CaZrGa2Pb2 (Amm2)

The starting structure is that of TbSnGe (Cmcm), with Tb replaced by equal parts of Ca and Zr and Sn replaced by Pb and Ge replaced by Ga in one ordered arrangement.

How was it computed?
The geometry is from PBE (GPAW, 550 eV cutoff) under symmetry constraints. Values from the machine-learned potential PET-MAD-S 1.6 follow a separate relaxation.

Computing times, on virtual CPUs of a shared server
Method | k-points | One run
PBE (GPAW) | 9×9×9 | 5 min on 6 CPUs
PET-MAD-S 1.6 | n/a | under 1 s on 1 CPU
One run is the wall time to compute the 6-atom cell from scratch, at fixed geometry with those k-points, plus any analysis of its bands, orbitals and charges, which differs between methods.

The density of states is a broadened average over interpolated bands, and can be 20% or more from the value at the Fermi level itself.

Where are the atoms?
The crystal is orthorhombic, Amm2 (No. 38), with a = 4.324 Å, b = 4.375 Å, c = 16.132 Å. Its sites are Ca 2b (1/2, 0, 0.0917); Ga 2a (0, 0, 0.5305), 2b (1/2, 0, 0.4323); Zr 2a (0, 0, 0.9147); Pb 2a (0, 0, 0.2558), 2b (1/2, 0, 0.7750).

What is known of its stability?
At 0 K, PET-MAD-S 1.6 finds a vibration that is very soft or unstable.

What does the calculation predict?
Formation energy (eV/atom): PBE gives −0.243, PET-MAD-S 1.6 gives −0.319
Volume per atom (Å³): PBE gives 25.43, PET-MAD-S 1.6 gives 24.67
Bulk modulus (GPa): PET-MAD-S 1.6 gives 52
Density of states at E_F (states/eV per atom): PBE gives 0.55

It has no band gap in PBE.